Relaxed structures from a DFT study of interstitial Ta in InSe (R3m)

They can include metastable forms and reference structures, such as a clean host or a free molecule. Learned potentials proposed many of the starting structures, and made any amorphous part.

A periodic cell (In24Se24Ta, charge +3, atomic moments summing to 1.4 μB), relaxed in r2SCAN+rVV10:
49
Lattice="-8.0384 2.3205 -8.4174 -2.0096 -8.1217 -8.4174 -10.048 1.1602 8.4174" pbc="T T T"
In -10.015 -5.787 -14.076
Se -10.057 -3.461 -12.819
Se -6.048 -5.866 -9.811
Se -10.08 -5.811 -9.784
Se -8.086 -2.332 -9.801
Se -12.19 -2.222 -9.607
In -8.041 -4.664 -8.567
In -16.039 -4.706 -8.452
In -12.097 -4.712 -8.464
In -9.973 -1.121 -8.451
In -14.077 -1.137 -7.979
In -8.065 -4.704 -5.79
In -3.955 -4.682 -5.808
In -6.026 -1.082 -5.821
In -12.058 -4.636 -5.664
In -16.069 -4.64 -5.649
In -10.111 -1.125 -5.625
In -12.047 2.213 -5.642
In -14.07 -1.148 -5.202
Se -14.059 -5.799 -4.368
Se -10.026 -5.791 -4.422
Se -5.993 -5.699 -4.392
Se -7.917 -2.395 -4.431
Se -4.125 -2.379 -4.428
Se -6.015 1.129 -4.395
Se -16.162 -2.372 -4.283
Se -11.968 -2.382 -4.266
Se -10.01 1.175 -4.347
Se -14.074 1.284 -4.26
Ta -6.005 -3.463 -2.793
Se -12.003 -4.667 -1.365
Se -14.092 -1.185 -1.386
Se -16.056 2.384 -1.368
Se -1.966 -1.156 -1.309
Se -10.095 -1.143 -1.345
Se -12.062 2.274 -1.34
Se -7.883 -4.552 -1.225
Se -6.036 -1.296 -1.242
In -14.067 -3.527 -0.179
In -16.103 0.022 -0.187
In -10.089 -3.423 -0.051
In -12.134 -0.043 -0.052
In -8.137 0.016 -0.053
In -12.005 -6.942 -0.024
In -3.94 0.008 -0.049
In -10.04 -3.485 2.751
In -11.984 0.044 2.76
In -8.043 0 2.752
Se -10.041 -1.17 4.036

A periodic cell (In24Se24Ta, charge +1), relaxed in r2SCAN+rVV10:
49
Lattice="-8.0384 2.3205 -8.4174 -2.0096 -8.1217 -8.4174 -10.048 1.1602 8.4174" pbc="T T T"
In -10.05 -5.807 -14.121
Se -10.001 -3.48 -12.861
Se -12.055 -2.334 -10.002
Se -6.039 -5.812 -9.762
Se -10.078 -5.79 -9.718
Se -8.139 -2.289 -9.722
In -16.066 -4.598 -8.466
In -12.11 -4.612 -8.493
In -8.035 -4.617 -8.518
In -10.176 -1.12 -8.41
In -14.074 -1.18 -8.131
In -8.005 -4.747 -5.747
In -3.983 -4.697 -5.73
In -16.062 -4.626 -5.654
In -12.051 -4.583 -5.687
In -18.007 -1.187 -5.677
In -6.116 -1.156 -5.738
In -9.942 -1.115 -5.579
In -13.983 -1.197 -5.335
Se -10.053 -5.86 -4.514
Se -14.031 -5.769 -4.369
Se -4.155 -2.396 -4.369
Se -6.036 1.141 -4.432
Se -10.039 1.231 -4.354
Se -5.979 -5.658 -4.272
Se -7.885 -2.545 -4.269
Se -16.094 -2.359 -4.272
Se -11.916 -2.368 -4.256
Se -14.053 1.212 -4.292
Ta -6.051 -3.37 -2.446
Se -8.176 -4.727 -1.657
Se -5.977 -0.985 -1.584
Se -12.018 -4.639 -1.313
Se -14.081 -1.173 -1.299
Se -10.104 -1.146 -1.272
Se -1.991 -1.136 -1.333
Se -16.062 2.33 -1.32
Se -12.083 2.276 -1.289
In -14.071 -3.518 -0.092
In -9.991 -3.49 -0.065
In -16.137 -0.007 -0.103
In -8.048 -0.019 -0.093
In -12.128 -0.019 0.042
In -3.985 -0.002 -0.031
In -8.006 -0.085 2.706
In -4.013 0.013 2.802
In -12.044 0.014 2.858
Se -10.017 -1.192 4.026
In -10.033 1.156 8.358

A periodic cell (In24Se24Ta, charge +1, atomic moments summing to 1.3 μB), relaxed in r2SCAN+rVV10:
49
Lattice="-8.0384 2.3205 -8.4174 -2.0096 -8.1217 -8.4174 -10.048 1.1602 8.4174" pbc="T T T"
In -10.027 -5.802 -14.119
Se -10.011 -3.482 -12.859
Se -11.982 -2.355 -9.938
Se -6.036 -5.809 -9.758
Se -10.088 -5.798 -9.698
Se -8.099 -2.314 -9.742
In -16.061 -4.625 -8.51
In -12.113 -4.608 -8.468
In -8.043 -4.639 -8.512
In -10.095 -1.175 -8.408
In -14.066 -1.146 -8.169
In -6.017 -1.111 -5.765
In -8.017 -4.708 -5.734
In -3.985 -4.675 -5.721
In -16.05 -4.609 -5.7
In -12.07 -4.615 -5.667
In -10.051 -1.177 -5.561
In -12.069 2.293 -5.6
In -13.978 -1.155 -5.367
Se -10.045 -5.819 -4.468
Se -14.069 -5.789 -4.368
Se -7.872 -2.425 -4.364
Se -10.016 1.188 -4.369
Se -6.002 1.171 -4.442
Se -5.989 -5.7 -4.296
Se -4.141 -2.393 -4.347
Se -16.08 -2.343 -4.324
Se -11.971 -2.395 -4.212
Se -14.064 1.229 -4.25
Ta -6.06 -3.411 -2.463
Se -8.181 -4.736 -1.612
Se -6.009 -0.937 -1.584
Se -12.048 -4.649 -1.314
Se -14.078 -1.174 -1.323
Se -2.035 -1.171 -1.256
Se -10.081 -1.146 -1.269
Se -16.082 2.338 -1.347
Se -12.059 2.259 -1.293
In -14.076 -3.501 -0.084
In -10 -3.499 -0.088
In -16.114 0.009 -0.125
In -8.028 -0.027 -0.061
In -12.117 -0.038 0.027
In -4.042 0.019 -0.025
In -9.989 -3.499 2.716
In -8.013 -0.045 2.739
In -12.044 0.001 2.844
Se -10.025 -1.194 4.033
In -10.041 1.157 8.364

A periodic cell (In24Se24Ta, charge -1), relaxed in r2SCAN+rVV10:
49
Lattice="-8.0384 2.3205 -8.4174 -2.0096 -8.1217 -8.4174 -10.048 1.1602 8.4174" pbc="T T T"
In -10.167 -5.822 -14.156
Se -10.04 -3.527 -12.843
Se -12.017 -2.556 -10.289
Se -10.03 -5.824 -9.659
Se -8.134 -2.261 -9.584
Se -6.009 -5.971 -9.538
In -12.021 -4.516 -8.498
In -4.027 -4.699 -8.387
In -16.044 -4.567 -8.419
In -8.012 -4.638 -8.444
In -6.074 -1.165 -8.387
In -13.807 -1.019 -8.2
In -10.216 -1.038 -8.241
In -16.115 -4.572 -5.657
In -8.096 -4.635 -5.68
In -12.066 -4.511 -5.69
In -18.049 -1.241 -5.674
In -4.072 -4.721 -5.596
In -6.141 -1.15 -5.599
In -10.029 -1.157 -5.477
In -12.111 2.326 -5.459
In -14.181 -1.175 -5.429
Se -6.098 1.218 -4.458
Se -10.114 -5.807 -4.433
Se -14.065 -5.706 -4.438
Se -4.011 -2.294 -4.367
Se -6.13 -5.744 -4.306
Se -8.04 -2.401 -4.274
Se -16.188 -2.383 -4.183
Se -12.078 -2.319 -4.234
Se -14.116 1.17 -4.165
Se -10.028 1.199 -4.232
Se -1.777 -1.075 -1.948
Se -6.16 -1.034 -1.845
Ta -3.967 -2.33 -1.631
Se -12.028 -4.618 -1.264
Se -7.844 -4.549 -1.179
Se -14.096 -1.191 -1.202
Se -10.025 -1.159 -1.194
Se -16.038 2.331 -1.22
Se -12.042 2.305 -1.213
In -7.876 -0.068 -0.054
In -0.127 -0.067 -0.138
In -9.96 -3.531 -0.018
In -12.065 -0.019 0.034
In -4.01 -0.285 0.202
In -7.931 -0.028 2.746
In -11.982 0.056 2.809
Se -9.97 -1.204 3.945

A periodic cell (In24Se24Ta, charge -1, atomic moments summing to 1.3 μB), relaxed in r2SCAN+rVV10:
49
Lattice="-8.0384 2.3205 -8.4174 -2.0096 -8.1217 -8.4174 -10.048 1.1602 8.4174" pbc="T T T"
In -10.092 -5.833 -14.173
Se -10.004 -3.497 -12.944
Se -11.903 -2.686 -10.272
Se -6.075 -5.743 -9.718
Se -8.209 -2.25 -9.705
Se -10.063 -5.826 -9.642
In -12.107 -4.605 -8.461
In -8.087 -4.546 -8.455
In -6.161 -1.158 -8.504
In -10.448 -1.103 -8.521
In -16.029 -4.597 -8.43
In -13.392 -0.947 -8.103
In -4.02 -4.709 -5.74
In -8.041 -4.628 -5.674
In -12.089 -4.539 -5.653
In -9.874 -1.217 -5.69
In -6.165 -1.173 -5.72
In -16.105 -4.611 -5.631
In -14.123 -1.197 -5.438
Se -10.08 -5.792 -4.453
Se -14.075 -5.772 -4.355
Se -6.02 -5.757 -4.355
Se -4.161 -2.424 -4.37
Se -6.086 1.149 -4.447
Se -10.073 1.192 -4.429
Se -11.971 -2.307 -4.296
Se -14.061 1.23 -4.269
Se -16.185 -2.378 -4.22
Se -7.762 -2.524 -4.102
Ta -5.877 -3.476 -2.395
Se -6.081 -0.935 -1.595
Se -8.005 -4.713 -1.491
Se -2.023 -1.08 -1.417
Se -11.995 -4.602 -1.307
Se -14.114 -1.145 -1.277
Se -16.047 2.344 -1.295
Se -10.1 -1.131 -1.248
Se -12.077 2.225 -1.238
In -14.058 -3.493 -0.094
In -9.892 -3.491 -0.086
In -4.056 -0.002 -0.125
In -8.034 -0.052 -0.021
In -12.136 -0.05 0.078
In -9.965 -3.505 2.703
In -4.059 -0.098 2.711
In -8.007 -0.024 2.769
In -12.063 -0.005 2.89
Se -10.024 -1.198 4.04
In -10.068 1.162 8.31

A periodic cell (In24Se24Ta, charge -3), relaxed in r2SCAN+rVV10:
49
Lattice="-8.0384 2.3205 -8.4174 -2.0096 -8.1217 -8.4174 -10.048 1.1602 8.4174" pbc="T T T"
In -10.145 -5.852 -14.153
Se -10.052 -3.556 -12.861
Se -12.018 -2.558 -10.274
Se -10.038 -5.837 -9.658
Se -6.044 -5.937 -9.608
Se -8.159 -2.196 -9.49
In -4.055 -4.692 -8.454
In -16.055 -4.567 -8.46
In -8.037 -4.627 -8.496
In -11.961 -4.488 -8.442
In -6.038 -1.137 -8.358
In -10.343 -0.902 -8.234
In -8.13 -4.785 -5.744
In -4.059 -4.772 -5.675
In -16.082 -4.562 -5.707
In -18.064 -1.222 -5.668
In -12.019 -4.498 -5.629
In -6.104 -1.174 -5.569
In -10.095 -1.173 -5.492
In -14.184 -1.094 -5.496
In -12.027 2.265 -5.538
Se -14.057 -5.758 -4.509
Se -8.086 -2.483 -4.45
Se -3.931 -2.346 -4.509
Se -6.048 1.23 -4.487
Se -6.105 -5.777 -4.363
Se -10.105 -5.723 -4.284
Se -14.155 1.244 -4.267
Se -16.163 -2.379 -4.236
Se -12.142 -2.282 -4.203
Se -9.964 1.144 -4.189
Se -6.165 -1.26 -2.287
Se -1.845 -0.99 -1.968
Ta -4.003 -2.312 -1.779
Se -12.023 -4.605 -1.26
Se -7.876 -4.554 -1.205
Se -14.044 -1.137 -1.197
Se -9.831 -1.133 -1.188
Se -16.082 2.345 -1.212
Se -11.997 2.335 -1.192
In -0.223 -0.06 -0.118
In -9.954 -3.479 -0.024
In -7.451 -0.082 -0.013
In -11.893 -0.03 -0.027
In -5.824 -3.214 0.126
In -4.38 -0.284 0.136
In -11.866 -0.022 2.741
In -8.21 0.05 2.735
Se -10.079 -1.322 4.151

A periodic cell (In24Se24Ta, charge +5), relaxed in r2SCAN+rVV10:
49
Lattice="-8.0384 2.3205 -8.4174 -2.0096 -8.1217 -8.4174 -10.048 1.1602 8.4174" pbc="T T T"
In -10.025 -5.797 -14.05
Se -10.012 -3.469 -12.783
Se -6.045 -5.851 -9.779
Se -8.069 -2.33 -9.767
Se -10.079 -5.798 -9.74
Se -12.225 -2.205 -9.665
In -8.037 -4.658 -8.564
In -16.039 -4.699 -8.456
In -12.115 -4.692 -8.454
In -9.998 -1.101 -8.515
In -20.066 -4.625 -8.412
In -14.088 -1.112 -8.002
In -8.141 -4.748 -5.757
In -3.887 -4.702 -5.761
In -5.999 -1.007 -5.779
In -12.077 2.035 -5.763
In -10.212 -1.099 -5.684
In -16.062 -4.617 -5.648
In -12.073 -4.599 -5.644
In -14.083 -1.158 -5.212
Se -14.065 -5.808 -4.367
Se -10.071 -5.811 -4.378
Se -6 -5.698 -4.274
Se -16.157 -2.373 -4.253
Se -7.889 -2.407 -4.345
Se -4.132 -2.386 -4.285
Se -10.042 1.168 -4.345
Se -6.004 1.165 -4.34
Se -11.965 -2.364 -4.231
Se -14.048 1.284 -4.232
Ta -6.015 -3.526 -3.038
Se -14.094 -1.182 -1.362
Se -10.064 -1.145 -1.376
Se -1.945 -1.15 -1.369
Se -12.061 2.314 -1.372
Se -12.026 -4.661 -1.316
Se -7.85 -4.537 -1.266
Se -6.07 -1.321 -1.273
Se -16.076 2.377 -1.333
In -14.079 -3.51 -0.161
In -16.092 0.023 -0.179
In -3.963 -0.041 -0.158
In -10.072 -3.412 -0.063
In -12.098 -0.018 -0.127
In -8.135 0.01 -0.036
In -10.001 -3.494 2.74
In -11.861 0.106 2.676
In -8.023 -0.023 2.774
Se -10.045 -1.183 4.037

A periodic cell (In24Se24Ta, charge -2, atomic moments summing to 0.5 μB), relaxed in r2SCAN+rVV10:
49
Lattice="-8.0384 2.3205 -8.4174 -2.0096 -8.1217 -8.4174 -10.048 1.1602 8.4174" pbc="T T T"
In -10.16 -5.827 -14.179
Se -10.05 -3.538 -12.859
Se -12.025 -2.552 -10.291
Se -10.032 -5.841 -9.653
Se -6.032 -5.96 -9.579
Se -8.145 -2.227 -9.564
In -16.044 -4.567 -8.451
In -8.025 -4.625 -8.483
In -11.992 -4.498 -8.478
In -4.041 -4.7 -8.435
In -6.054 -1.153 -8.403
In -10.275 -0.97 -8.254
In -13.832 -0.94 -8.257
In -8.113 -4.682 -5.725
In -4.066 -4.747 -5.65
In -16.103 -4.568 -5.693
In -12.053 -4.508 -5.668
In -18.064 -1.244 -5.697
In -6.127 -1.159 -5.617
In -10.059 -1.172 -5.498
In -14.178 -1.145 -5.475
In -12.093 2.298 -5.502
Se -14.071 -5.73 -4.474
Se -3.988 -2.319 -4.45
Se -6.082 1.219 -4.492
Se -10.107 -5.765 -4.374
Se -6.123 -5.757 -4.353
Se -8.052 -2.427 -4.356
Se -16.181 -2.379 -4.225
Se -12.105 -2.304 -4.224
Se -14.136 1.192 -4.205
Se -10.006 1.176 -4.238
Se -6.157 -1.129 -2.095
Se -1.797 -1.06 -1.993
Ta -3.981 -2.312 -1.722
Se -12.031 -4.612 -1.286
Se -7.855 -4.55 -1.202
Se -14.062 -1.168 -1.215
Se -9.91 -1.134 -1.183
Se -16.057 2.342 -1.229
Se -12.016 2.327 -1.223
In -0.187 -0.069 -0.152
In -9.962 -3.509 -0.046
In -7.629 -0.09 -0.034
In -11.976 -0.015 -0.013
In -4.19 -0.29 0.167
In -11.946 0.027 2.759
In -8.046 -0.001 2.756
Se -10.033 -1.264 4.014

A periodic cell (In24Se24Ta, atomic moments summing to 0.7 μB), relaxed in r2SCAN+rVV10:
49
Lattice="-8.0384 2.3205 -8.4174 -2.0096 -8.1217 -8.4174 -10.048 1.1602 8.4174" pbc="T T T"
In -10.101 -5.812 -14.151
Se -10.036 -3.473 -12.921
Se -11.927 -2.597 -10.26
Se -10.058 -5.822 -9.684
Se -6.077 -5.785 -9.74
Se -8.211 -2.243 -9.713
In -12.093 -4.604 -8.482
In -8.074 -4.557 -8.493
In -10.376 -1.086 -8.468
In -6.157 -1.142 -8.512
In -16.016 -4.66 -8.391
In -13.39 -0.997 -8.087
In -4.035 -4.7 -5.753
In -8.046 -4.651 -5.712
In -12.067 -4.547 -5.663
In -18.022 -1.199 -5.699
In -6.201 -1.159 -5.725
In -12.099 2.219 -5.689
In -16.112 -4.638 -5.601
In -9.888 -1.177 -5.639
In -14.123 -1.246 -5.418
Se -10.061 -5.809 -4.455
Se -14.055 -5.785 -4.366
Se -6.032 -5.75 -4.359
Se -4.173 -2.396 -4.398
Se -6.105 1.147 -4.433
Se -10.078 1.217 -4.393
Se -11.961 -2.321 -4.289
Se -14.065 1.19 -4.288
Se -16.205 -2.396 -4.215
Se -7.808 -2.548 -4.124
Ta -5.928 -3.486 -2.416
Se -6.043 -0.955 -1.65
Se -2.001 -1.088 -1.4
Se -12.009 -4.608 -1.324
Se -7.917 -4.644 -1.302
Se -14.125 -1.147 -1.292
Se -10.077 -1.119 -1.275
Se -12.071 2.244 -1.266
Se -16.037 2.367 -1.303
In -12.064 -6.95 -0.087
In -14.082 -3.498 -0.112
In -9.982 -3.446 -0.075
In -4.036 -0.026 -0.107
In -12.132 -0.045 0.04
In -8.009 -0.039 -0.039
In -7.992 -0.035 2.759
In -12.052 -0.001 2.854
Se -10.021 -1.196 4.012

A periodic cell (In24Se24Ta, atomic moments summing to 2 μB), relaxed in r2SCAN+rVV10:
49
Lattice="-8.0384 2.3205 -8.4174 -2.0096 -8.1217 -8.4174 -10.048 1.1602 8.4174" pbc="T T T"
In -10.072 -5.819 -14.131
Se -10.075 -3.5 -12.865
Se -11.973 -2.496 -10.053
Se -6.065 -5.795 -9.753
Se -10.073 -5.818 -9.703
Se -8.157 -2.295 -9.725
In -12.119 -4.656 -8.475
In -8.071 -4.612 -8.479
In -10.191 -1.039 -8.46
In -16.015 -4.601 -8.427
In -13.13 -0.742 -8.037
In -6.123 -1.165 -5.754
In -8.038 -4.704 -5.693
In -4.041 -4.715 -5.749
In -12.077 -4.594 -5.675
In -12.102 2.21 -5.693
In -16.13 -4.642 -5.633
In -10.003 -1.195 -5.641
In -14.226 -1.273 -5.535
Se -14.081 -5.776 -4.37
Se -10.074 -5.811 -4.433
Se -4.155 -2.408 -4.405
Se -12.035 -2.327 -4.353
Se -6.088 1.11 -4.414
Se -10.067 1.172 -4.415
Se -6.013 -5.74 -4.307
Se -14.085 1.155 -4.349
Se -7.844 -2.5 -4.236
Se -16.24 -2.406 -4.231
Ta -5.981 -3.468 -2.491
Se -6.063 -1.022 -1.496
Se -8.007 -4.646 -1.374
Se -1.934 -1.073 -1.392
Se -11.989 -4.595 -1.315
Se -14.109 -1.168 -1.31
Se -10.111 -1.132 -1.287
Se -12.09 2.238 -1.285
Se -16.022 2.359 -1.315
In -11.999 -6.919 -0.071
In -14.071 -3.512 -0.108
In -16.161 0.013 -0.117
In -3.965 -0.01 -0.092
In -9.949 -3.444 -0.039
In -12.139 -0.046 0.036
In -8.082 -0.028 -0.033
In -10.049 -3.506 2.748
In -12.06 0.006 2.85
In -8.04 -0.031 2.761
Se -10.052 -1.189 4.052

A periodic cell (In24Se24Ta, charge +2, atomic moments summing to 2 μB), relaxed in r2SCAN+rVV10:
49
Lattice="-8.0384 2.3205 -8.4174 -2.0096 -8.1217 -8.4174 -10.048 1.1602 8.4174" pbc="T T T"
In -10.018 -5.797 -14.093
Se -10.075 -3.474 -12.833
Se -6.048 -5.86 -9.82
Se -10.097 -5.825 -9.77
Se -8.106 -2.333 -9.8
Se -12.152 -2.243 -9.634
In -8.051 -4.671 -8.573
In -16.047 -4.691 -8.457
In -12.097 -4.688 -8.452
In -10 -1.124 -8.427
In -14.056 -1.134 -8.032
In -6.02 -1.102 -5.854
In -8.038 -4.719 -5.801
In -3.973 -4.685 -5.83
In -16.077 -4.639 -5.657
In -12.046 -4.636 -5.655
In -10.072 -1.148 -5.601
In -12.054 2.25 -5.621
In -14.054 -1.153 -5.273
Se -7.887 -2.416 -4.465
Se -4.136 -2.393 -4.46
Se -14.063 -5.789 -4.368
Se -10.009 -5.781 -4.412
Se -5.981 -5.692 -4.396
Se -6.021 1.111 -4.419
Se -10.011 1.176 -4.361
Se -16.152 -2.364 -4.301
Se -11.969 -2.378 -4.264
Se -14.072 1.263 -4.258
Ta -6.014 -3.439 -2.757
Se -11.984 -4.665 -1.371
Se -14.073 -1.179 -1.389
Se -16.053 2.385 -1.388
Se -1.98 -1.153 -1.295
Se -10.092 -1.134 -1.315
Se -12.061 2.277 -1.323
Se -7.912 -4.556 -1.2
Se -6.042 -1.246 -1.214
In -14.058 -3.531 -0.192
In -16.108 0.02 -0.212
In -12.003 -6.946 -0.042
In -10.08 -3.421 -0.032
In -12.133 -0.036 -0.02
In -8.13 0.013 -0.011
In -3.954 0.022 -0.027
In -10.054 -3.486 2.763
In -12.023 0.028 2.799
In -8.049 0 2.786
Se -10.052 -1.174 4.057

A periodic cell (In24Se24Ta, charge +4, atomic moments summing to 0.7 μB), relaxed in r2SCAN+rVV10:
49
Lattice="-8.0384 2.3205 -8.4174 -2.0096 -8.1217 -8.4174 -10.048 1.1602 8.4174" pbc="T T T"
In -10.012 -5.791 -14.051
Se -10.029 -3.456 -12.803
Se -6.062 -5.863 -9.789
Se -10.082 -5.803 -9.796
Se -8.092 -2.336 -9.776
Se -12.183 -2.21 -9.657
In -16.047 -4.708 -8.454
In -12.107 -4.708 -8.492
In -8.062 -4.67 -8.547
In -20.058 -4.621 -8.416
In -9.979 -1.099 -8.448
In -14.069 -1.122 -8
In -8.092 -4.735 -5.767
In -3.958 -4.723 -5.76
In -6.051 -1.057 -5.794
In -12.063 -4.617 -5.685
In -12.047 2.159 -5.658
In -16.062 -4.639 -5.648
In -10.128 -1.105 -5.618
In -14.061 -1.157 -5.208
Se -14.051 -5.808 -4.381
Se -10.065 -5.816 -4.427
Se -7.915 -2.426 -4.389
Se -4.117 -2.366 -4.367
Se -6.003 1.139 -4.364
Se -6.021 -5.7 -4.314
Se -16.15 -2.373 -4.28
Se -11.96 -2.385 -4.257
Se -10.015 1.182 -4.32
Se -14.071 1.278 -4.257
Ta -5.937 -3.435 -2.89
Se -14.11 -1.191 -1.367
Se -10.093 -1.154 -1.376
Se -12.077 2.288 -1.366
Se -12.033 -4.659 -1.322
Se -7.854 -4.536 -1.255
Se -6.042 -1.298 -1.277
Se -1.96 -1.147 -1.322
Se -16.079 2.381 -1.348
In -16.114 0.018 -0.179
In -14.1 -3.518 -0.149
In -10.08 -3.422 -0.064
In -12.126 -0.035 -0.102
In -8.149 0.02 -0.076
In -3.937 0 -0.065
In -10.015 -3.491 2.737
In -8.031 -0.017 2.733
In -11.894 0.08 2.698
Se -10.031 -1.18 4.026

A periodic cell (In24Se24Ta, charge +1, atomic moments summing to 1.4 μB), relaxed in r2SCAN+rVV10:
49
Lattice="-8.0384 2.3205 -8.4174 -2.0096 -8.1217 -8.4174 -10.048 1.1602 8.4174" pbc="T T T"
In -10.089 -5.769 -14.25
Se -10.071 -3.533 -12.845
Se -10.133 -5.781 -9.812
Se -5.919 -5.741 -9.832
Se -8.073 -2.426 -9.774
Se -12.115 -2.329 -9.714
In -7.98 -4.771 -8.469
In -10.046 -1.202 -8.519
In -16.181 -4.672 -8.406
In -12.156 -4.627 -8.39
In -8.044 -4.599 -5.661
In -4.032 -4.647 -5.684
In -9.98 -1.356 -5.741
In -6.052 -1.256 -5.747
In -14.052 -1.129 -5.654
In -12.08 -4.669 -5.594
In -16.073 -4.614 -5.589
Se -9.898 0.974 -4.45
Se -6.039 -5.782 -4.399
Se -16.074 -2.288 -4.368
Se -12.046 -2.319 -4.397
Se -4.045 -2.332 -4.399
Se -6.168 1.094 -4.444
Se -14.102 -5.825 -4.334
Se -10.038 -5.721 -4.283
Se -13.993 1.138 -4.299
Se -7.974 -2.176 -4.158
Ta -8.103 0.114 -2.688
Se -12.021 -4.574 -1.361
Se -6.122 -1.081 -1.377
Se -8.056 -4.682 -1.296
Se -2.13 -1.178 -1.315
Se -14.025 -1.138 -1.332
Se -16.118 2.283 -1.338
Se -12.125 2.372 -1.289
Se -9.959 -1.04 -1.163
In -16.125 -0.072 -0.12
In -10.017 -3.491 -0.026
In -6.089 -3.47 -0.034
In -14.018 -3.445 -0.05
In -12.102 0.086 -0.006
In -4.087 0.135 -0.038
In -7.87 0.17 0.325
In -10.066 -3.483 2.767
In -12.082 -0.005 2.777
In -4.014 0.03 2.773
In -8.028 0.019 3.079
Se -10.119 -1.2 4.098
In -10.121 1.183 8.231

A periodic cell (In24Se24Ta, atomic moments summing to 0.7 μB), relaxed in r2SCAN+rVV10:
49
Lattice="-8.0384 2.3205 -8.4174 -2.0096 -8.1217 -8.4174 -10.048 1.1602 8.4174" pbc="T T T"
In -10.091 -5.812 -14.079
Se -10.016 -3.499 -12.821
Se -12.11 -2.67 -10.336
Se -10.049 -5.844 -9.658
Se -6.039 -5.79 -9.645
Se -8.188 -2.217 -9.591
In -12.071 -4.592 -8.483
In -16.079 -4.588 -8.422
In -8.076 -4.58 -8.442
In -6.09 -1.163 -8.41
In -13.83 -1.149 -8.177
In -10.262 -1.07 -8.185
In -16.105 -4.572 -5.651
In -8.072 -4.614 -5.674
In -12.039 -4.522 -5.668
In -18.042 -1.186 -5.65
In -4.03 -4.736 -5.645
In -6.108 -1.144 -5.618
In -12.044 2.231 -5.626
In -14.139 -1.235 -5.414
In -9.964 -1.155 -5.429
Se -6.093 -5.854 -4.448
Se -10.073 -5.794 -4.414
Se -14.049 -5.716 -4.435
Se -3.997 -2.331 -4.381
Se -6.047 1.19 -4.405
Se -14.041 1.167 -4.273
Se -16.182 -2.368 -4.187
Se -7.962 -2.394 -4.225
Se -12.025 -2.333 -4.212
Se -10.032 1.222 -4.248
Se -1.968 -0.964 -1.758
Ta -4.031 -2.513 -1.66
Se -6.047 -0.928 -1.685
Se -12.032 -4.651 -1.256
Se -16.078 2.328 -1.251
Se -7.875 -4.568 -1.185
Se -14.099 -1.16 -1.238
Se -10.038 -1.177 -1.23
Se -12.085 2.281 -1.232
In -14.052 -3.489 -0.009
In -9.976 -3.53 -0.005
In -7.982 -0.059 0.005
In -0.079 -0.058 -0.04
In -12.071 -0.029 0.022
In -3.99 -0.038 -0.01
In -7.962 -0.021 2.798
In -11.97 0.052 2.801
Se -9.992 -1.172 4.037

A periodic cell (In24Se24Ta, atomic moments summing to 0.7 μB), relaxed in r2SCAN+rVV10:
49
Lattice="-8.0384 2.3205 -8.4174 -2.0096 -8.1217 -8.4174 -10.048 1.1602 8.4174" pbc="T T T"
In -10.022 -5.862 -14.133
Se -9.989 -3.576 -12.829
Se -7.969 -2.337 -9.758
Se -6.051 -5.963 -9.675
Se -10.047 -5.728 -9.694
Se -12.136 -2.141 -9.642
In -15.982 -4.5 -8.565
In -12.092 -4.563 -8.452
In -7.974 -4.643 -8.475
In -9.941 -1.095 -8.547
In -16.044 -4.544 -5.769
In -3.94 -4.765 -5.722
In -8.11 -4.671 -5.682
In -12.072 -4.617 -5.667
In -10.092 -1.093 -5.74
In -6.095 -1.412 -5.572
In -14.158 -1.048 -5.482
Se -5.934 1.11 -4.594
Se -10.11 -5.93 -4.471
Se -14.101 -5.734 -4.403
Se -16.162 -2.321 -4.353
Se -12.098 -2.278 -4.444
Se -9.968 1.127 -4.361
Se -14.006 1.304 -4.335
Se -6.002 -5.488 -4.161
Se -3.796 -2.567 -4.186
Se -8.773 -2.701 -4.024
Ta -6.329 -3.037 -3.287
Se -6.183 -1.016 -1.851
Se -12.021 -4.62 -1.402
Se -1.874 -1.132 -1.42
Se -12.022 2.373 -1.383
Se -14.114 -1.188 -1.332
Se -10.165 -1.067 -1.336
Se -15.997 2.358 -1.278
Se -7.781 -4.326 -1.244
In -12.016 -6.911 -0.071
In -14.08 -3.553 -0.107
In -10.049 -3.404 -0.136
In -4.042 -0.312 -0.052
In -8.085 -0.007 -0.125
In -12.173 0.066 -0.056
In -16.052 0.013 0.035
In -5.779 -2.92 0.218
In -10.073 -3.517 2.668
In -7.997 -0.097 2.685
In -12.146 0.084 2.744
In -3.896 0.169 2.751
Se -10.095 -1.177 3.892

A periodic cell (In24Se24Ta, atomic moments summing to 1.8 μB), relaxed in r2SCAN+rVV10:
49
Lattice="-8.0384 2.3205 -8.4174 -2.0096 -8.1217 -8.4174 -10.048 1.1602 8.4174" pbc="T T T"
In -10.114 -5.83 -14.033
Se -10.041 -3.493 -12.794
Se -12.354 -2.518 -10.344
Se -10.025 -5.801 -9.668
Se -6.036 -5.82 -9.647
Se -8.204 -2.216 -9.582
In -16.041 -4.617 -8.426
In -8.047 -4.569 -8.435
In -11.916 -4.416 -8.398
In -6.094 -1.155 -8.427
In -8.061 2.294 -8.42
In -13.911 -1.217 -8.333
In -10.348 -1.208 -8.157
In -4.039 -4.745 -5.666
In -16.114 -4.625 -5.655
In -8.083 -4.633 -5.669
In -12.054 -4.623 -5.595
In -6.136 -1.145 -5.637
In -12.073 2.224 -5.612
In -14.056 -1.238 -5.521
In -9.976 -1.202 -5.423
Se -6.089 -5.865 -4.451
Se -14.108 -5.771 -4.376
Se -3.99 -2.322 -4.444
Se -6.059 1.164 -4.367
Se -10.031 -5.816 -4.326
Se -16.122 -2.349 -4.303
Se -14.052 1.104 -4.285
Se -12.052 -2.363 -4.215
Se -7.952 -2.416 -4.219
Se -10.063 1.195 -4.245
Ta -3.892 -2.385 -1.751
Se -1.823 -0.98 -1.764
Se -6.107 -1.105 -1.539
Se -12.028 -4.639 -1.266
Se -16.059 2.335 -1.254
Se -7.972 -4.6 -1.225
Se -14.089 -1.143 -1.245
Se -9.991 -1.137 -1.24
Se -11.959 2.391 -1.195
In -14.05 -3.483 -0.029
In -10.011 -3.482 -0.009
In -12.039 0.036 -0.038
In -3.982 -0.049 0.024
In -8.017 0.054 0.076
In -11.976 0.066 2.738
In -10.035 -3.507 2.76
In -7.976 -0.018 2.857
Se -10.028 -1.178 4.026
